Relaxed structures: Sr2CuCrO3S

Films of Sr2CuCrO3S with (100) faces were cut to different thicknesses. Each has the bulk's composition, and bare surfaces. The in-plane lattice was held at the bulk's, and all atoms relaxed.

Sr2CuCrO3S (P4/nmm), spin-polarized, relaxed in HSE06:
{"group": "P4/nmm", "origin": 2, "cell": {"a": 3.901, "c": 15.428}, "sites": [["Cr", "2c", 0.25, 0.25, 0.3077], ["Cu", "2a", 0.25, 0.75, 0], ["O", "2c", 0.25, 0.25, 0.4289], ["O", "4f", 0.25, 0.75, 0.2897], ["S", "2c", 0.25, 0.25, 0.0925], ["Sr", "2c", 0.25, 0.25, 0.5874], ["Sr", "2c", 0.25, 0.25, 0.8137]]}

Sr2CuCrO3S (P4/nmm), spin-polarized, relaxed in PBEsol:
{"group": "P4/nmm", "origin": 2, "cell": {"a": 3.86, "c": 15.268}, "sites": [["Cr", "2c", 0.25, 0.25, 0.3072], ["Cu", "2a", 0.25, 0.75, 0], ["O", "2c", 0.25, 0.25, 0.4293], ["O", "4f", 0.25, 0.75, 0.2881], ["S", "2c", 0.25, 0.25, 0.0907], ["Sr", "2c", 0.25, 0.25, 0.5886], ["Sr", "2c", 0.25, 0.25, 0.8165]]}

The (100) surface of Sr2CuCrO3S (P4/nmm), 3.9 Å film, spin-polarized, relaxed in HSE06:
16
Lattice="3.9008 0 0 0 15.4308 0 0 0 14.9303" pbc="T T F"
Sr 1.95 3.309 5.43
O 0 4.863 5.56
Sr 1.95 6.695 6.337
S 0 1.534 6.572
Cu 1.95 0.638 7.131
O 1.95 8.924 7.138
O 0 10.978 7.425
O 1.95 4.453 7.505
Cr 0 4.699 7.45
Cr 1.95 10.732 7.48
O 0 6.507 7.792
Cu 0 14.793 7.799
S 1.95 13.896 8.358
Sr 0 8.736 8.593
O 1.95 10.568 9.371
Sr 0 12.122 9.5

The (100) surface of Sr2CuCrO3S (P4/nmm), 3.9 Å film, spin-polarized, relaxed in PBEsol:
16
Lattice="3.8602 0 0 0 15.2682 0 0 0 14.9303" pbc="T T F"
Sr 1.93 3.244 5.479
O 0 4.796 5.565
Sr 1.93 6.612 6.346
S 0 1.622 6.83
O 1.93 8.84 7.136
Cu 1.93 0.678 7.259
O 0 10.894 7.388
O 1.93 4.374 7.542
Cr 0 4.619 7.451
Cr 1.93 10.649 7.479
Cu 0 14.59 7.672
O 0 6.428 7.795
S 1.93 13.646 8.1
Sr 0 8.657 8.584
O 1.93 10.472 9.365
Sr 0 12.024 9.451

The (100) surface of Sr2CuCrO3S (P4/nmm), 3.9 Å film, spin-polarized, relaxed in r2SCAN:
16
Lattice="3.8982 0 0 0 15.4182 0 0 0 14.9303" pbc="T T F"
Sr 1.949 3.288 5.439
O 0 4.857 5.561
Sr 1.949 6.682 6.331
S 0 1.532 6.629
O 1.949 8.918 7.132
Cu 1.949 0.635 7.157
O 0 10.987 7.41
O 1.949 4.431 7.52
Cr 0 4.685 7.459
Cr 1.949 10.734 7.472
O 0 6.5 7.799
Cu 0 14.783 7.773
S 1.949 13.886 8.301
Sr 0 8.736 8.6
O 1.949 10.561 9.369
Sr 0 12.131 9.491

The (100) surface of Sr2CuCrO3S (P4/nmm), 5.8 Å film, spin-polarized, relaxed in HSE06:
24
Lattice="3.9008 0 0 0 15.4308 0 0 0 16.8607" pbc="T T F"
S 1.95 14.719 6.242
O 0 4.462 6.395
Sr 1.95 2.869 6.474
Cr 1.95 10.444 6.638
O 0 10.787 6.551
Sr 1.95 6.279 6.686
Cu 0 0.141 6.83
O 1.95 8.641 6.794
S 0 1.927 8.43
O 1.95 4.442 8.43
Cr 0 4.517 8.43
O 0 6.444 8.43
Sr 0 8.895 8.43
O 1.95 11.094 8.43
Sr 0 12.515 8.43
Cu 1.95 15.066 8.43
Cu 0 0.141 10.03
O 1.95 8.641 10.067
Sr 1.95 6.279 10.175
Cr 1.95 10.444 10.223
O 0 10.787 10.31
Sr 1.95 2.869 10.387
O 0 4.462 10.466
S 1.95 14.719 10.618

The (100) surface of Sr2CuCrO3S (P4/nmm), 5.8 Å film, spin-polarized, relaxed in PBEsol:
24
Lattice="3.8602 0 0 0 15.2682 0 0 0 16.8607" pbc="T T F"
S 1.93 14.596 6.251
O 0 4.405 6.402
Sr 1.93 2.796 6.475
O 0 10.69 6.55
Sr 1.93 6.183 6.696
Cr 1.93 10.35 6.666
O 1.93 8.551 6.805
Cu 0 0.146 6.919
S 0 1.912 8.43
Cr 0 4.43 8.43
O 1.93 4.368 8.43
O 0 6.365 8.43
Sr 0 8.793 8.43
O 1.93 11.009 8.43
Sr 0 12.434 8.43
Cu 1.93 14.925 8.43
Cu 0 0.146 9.942
O 1.93 8.551 10.056
Sr 1.93 6.183 10.165
Cr 1.93 10.35 10.194
O 0 10.69 10.311
Sr 1.93 2.796 10.385
O 0 4.405 10.458
S 1.93 14.596 10.61

The (100) surface of Sr2CuCrO3S (P4/nmm), 5.8 Å film, spin-polarized, relaxed in r2SCAN:
24
Lattice="3.8982 0 0 0 15.4182 0 0 0 16.8607" pbc="T T F"
S 1.949 14.727 6.249
O 0 4.454 6.387
Sr 1.949 2.848 6.459
O 0 10.794 6.541
Cr 1.949 10.446 6.633
Sr 1.949 6.267 6.681
O 1.949 8.637 6.794
Cu 0 0.128 6.908
S 0 1.922 8.43
O 1.949 4.425 8.43
Cr 0 4.502 8.43
O 0 6.438 8.43
Sr 0 8.897 8.43
O 1.949 11.087 8.43
Sr 0 12.52 8.43
Cu 1.949 15.042 8.43
Cu 0 0.128 9.953
O 1.949 8.637 10.067
Sr 1.949 6.267 10.18
Cr 1.949 10.446 10.228
O 0 10.794 10.319
Sr 1.949 2.848 10.401
O 0 4.454 10.473
S 1.949 14.727 10.612

The (100) surface of Sr2CuCrO3S (P4/nmm), 7.7 Å film, spin-polarized, relaxed in HSE06:
32
Lattice="3.9008 0 0 0 15.4308 0 0 0 18.791" pbc="T T F"
O 0 10.575 6.23
S 1.95 14.796 6.22
Cr 1.95 10.253 6.391
O 0 4.335 6.69
Sr 1.95 2.779 6.773
O 1.95 8.49 6.819
Cu 0 0.145 6.856
Sr 1.95 6.153 6.897
Sr 0 12.545 7.842
O 1.95 11.065 8.082
Sr 0 8.971 8.351
Cu 1.95 15.417 8.516
O 0 6.431 8.569
S 0 1.69 8.722
O 1.95 4.354 8.707
Cr 0 4.519 8.685
Cr 1.95 10.912 10.106
O 0 11.077 10.084
S 1.95 13.741 10.069
O 1.95 9 10.222
Cu 0 0.014 10.275
Sr 1.95 6.46 10.44
O 0 4.366 10.709
Sr 1.95 2.886 10.949
Sr 0 9.278 11.894
Cu 1.95 15.286 11.935
O 0 6.941 11.972
Sr 0 12.652 12.018
O 1.95 11.096 12.101
Cr 0 5.178 12.4
S 0 0.635 12.571
O 1.95 4.856 12.561

The (100) surface of Sr2CuCrO3S (P4/nmm), 7.7 Å film, spin-polarized, relaxed in PBEsol:
32
Lattice="3.8602 0 0 0 15.2682 0 0 0 18.791" pbc="T T F"
O 0 10.483 6.248
S 1.93 14.682 6.276
Cr 1.93 10.162 6.423
O 0 4.293 6.695
Sr 1.93 2.725 6.778
O 1.93 8.397 6.832
Sr 1.93 6.076 6.899
Cu 0 0.166 6.983
Sr 0 12.442 7.864
O 1.93 10.966 8.11
Sr 0 8.887 8.357
O 0 6.368 8.57
Cu 1.93 15.231 8.565
S 0 1.702 8.735
O 1.93 4.282 8.714
Cr 0 4.467 8.683
Cr 1.93 10.802 10.108
O 0 10.987 10.077
S 1.93 13.566 10.056
Cu 0 0.037 10.226
O 1.93 8.9 10.221
Sr 1.93 6.381 10.434
O 0 4.302 10.682
Sr 1.93 2.826 10.927
Cu 1.93 15.102 11.808
Sr 0 9.192 11.892
O 0 6.871 11.959
Sr 0 12.543 12.013
O 1.93 10.975 12.096
Cr 0 5.106 12.368
S 0 0.587 12.515
O 1.93 4.785 12.543

The (100) surface of Sr2CuCrO3S (P4/nmm), 7.7 Å film, spin-polarized, relaxed in r2SCAN:
32
Lattice="3.8982 0 0 0 15.4182 0 0 0 18.791" pbc="T T F"
O 0 10.58 6.221
S 1.949 14.824 6.255
Cr 1.949 10.252 6.383
O 0 4.335 6.676
Sr 1.949 2.764 6.755
O 1.949 8.484 6.814
Sr 1.949 6.146 6.879
Cu 0 0.152 6.96
Sr 0 12.538 7.846
O 1.949 11.05 8.088
Sr 0 8.971 8.353
Cu 1.949 15.348 8.548
O 0 6.433 8.564
S 0 1.714 8.725
O 1.949 4.349 8.704
Cr 0 4.518 8.678
Cr 1.949 10.9 10.113
O 0 11.07 10.087
S 1.949 13.705 10.066
Cu 0 0.071 10.243
O 1.949 8.985 10.227
Sr 1.949 6.447 10.438
O 0 4.368 10.704
Sr 1.949 2.88 10.945
Cu 1.949 15.266 11.831
Sr 0 9.273 11.912
O 0 6.934 11.977
Sr 0 12.654 12.036
O 1.949 11.083 12.115
Cr 0 5.166 12.408
S 0 0.594 12.536
O 1.949 4.838 12.57

The (100) surface of Sr2CuCrO3S (P4/nmm), 9.7 Å film, spin-polarized, relaxed in HSE06:
40
Lattice="3.9008 0 0 0 15.4308 0 0 0 20.7213" pbc="T T F"
S 1.95 14.455 6.304
O 0 4.449 6.395
Sr 1.95 2.889 6.487
O 0 10.756 6.498
Cr 1.95 10.449 6.621
Sr 1.95 6.341 6.725
Cu 0 15.409 6.719
O 1.95 8.657 6.895
Sr 0 12.593 8.211
S 0 1.678 8.407
O 1.95 4.429 8.385
Cr 0 4.606 8.393
O 0 6.505 8.411
O 1.95 11.089 8.397
Cu 1.95 15.401 8.44
Sr 0 9.015 8.484
Cu 0 0.063 10.361
Sr 1.95 2.848 10.361
O 0 4.457 10.361
Sr 1.95 6.302 10.361
O 1.95 8.859 10.361
Cr 1.95 10.754 10.361
O 0 11.041 10.361
S 1.95 14.129 10.361
Sr 0 9.015 12.237
S 0 1.678 12.314
O 1.95 4.429 12.336
Cr 0 4.606 12.328
O 0 6.505 12.31
O 1.95 11.089 12.324
Cu 1.95 15.401 12.281
Sr 0 12.593 12.51
O 1.95 8.657 13.826
Sr 1.95 6.341 13.996
Cu 0 15.409 14.003
Cr 1.95 10.449 14.1
Sr 1.95 2.889 14.234
O 0 10.756 14.224
O 0 4.449 14.326
S 1.95 14.455 14.417

The (100) surface of Sr2CuCrO3S (P4/nmm), 9.7 Å film, spin-polarized, relaxed in PBEsol:
40
Lattice="3.8602 0 0 0 15.2682 0 0 0 20.7213" pbc="T T F"
S 1.93 14.371 6.346
O 0 4.386 6.41
Sr 1.93 2.801 6.515
O 0 10.667 6.516
Sr 1.93 6.243 6.73
Cr 1.93 10.354 6.661
Cu 0 0.015 6.851
O 1.93 8.561 6.918
Sr 0 12.491 8.244
O 1.93 4.349 8.393
Cr 0 4.541 8.396
O 0 6.433 8.41
O 1.93 10.994 8.429
S 0 1.661 8.46
Sr 0 8.914 8.491
Cu 1.93 15.24 8.503
Cu 0 0.077 10.361
Sr 1.93 2.805 10.361
O 0 4.418 10.361
Sr 1.93 6.211 10.361
O 1.93 8.74 10.361
Cr 1.93 10.622 10.361
O 0 10.932 10.361
S 1.93 13.968 10.361
Sr 0 8.914 12.23
Cu 1.93 15.24 12.218
S 0 1.661 12.261
O 1.93 4.349 12.328
Cr 0 4.541 12.326
O 0 6.433 12.311
O 1.93 10.994 12.292
Sr 0 12.491 12.477
O 1.93 8.561 13.804
Cu 0 0.015 13.871
Sr 1.93 6.243 13.992
Cr 1.93 10.354 14.061
Sr 1.93 2.801 14.206
O 0 10.667 14.205
O 0 4.386 14.312
S 1.93 14.371 14.376

The (100) surface of Sr2CuCrO3S (P4/nmm), 9.7 Å film, spin-polarized, relaxed in r2SCAN:
40
Lattice="3.8982 0 0 0 15.4182 0 0 0 20.7213" pbc="T T F"
S 1.949 14.507 6.313
O 0 4.435 6.384
Sr 1.949 2.85 6.482
O 0 10.762 6.485
Cr 1.949 10.447 6.613
Sr 1.949 6.319 6.705
Cu 0 -0.001 6.819
O 1.949 8.649 6.891
Sr 0 12.59 8.216
S 0 1.671 8.437
O 1.949 4.416 8.379
Cr 0 4.6 8.386
O 0 6.504 8.401
O 1.949 11.082 8.399
Sr 0 9.008 8.479
Cu 1.949 15.351 8.478
Cu 0 0.075 10.361
Sr 1.949 2.849 10.361
O 0 4.466 10.361
Sr 1.949 6.291 10.361
O 1.949 8.842 10.361
Cr 1.949 10.739 10.361
O 0 11.035 10.361
S 1.949 14.103 10.361
Sr 0 9.008 12.242
Cu 1.949 15.351 12.244
S 0 1.671 12.284
O 1.949 4.416 12.342
Cr 0 4.6 12.336
O 0 6.504 12.32
O 1.949 11.082 12.322
Sr 0 12.59 12.505
O 1.949 8.649 13.83
Cu 0 -0.001 13.903
Sr 1.949 6.319 14.017
Cr 1.949 10.447 14.109
Sr 1.949 2.85 14.24
O 0 10.762 14.236
O 0 4.435 14.338
S 1.949 14.507 14.409
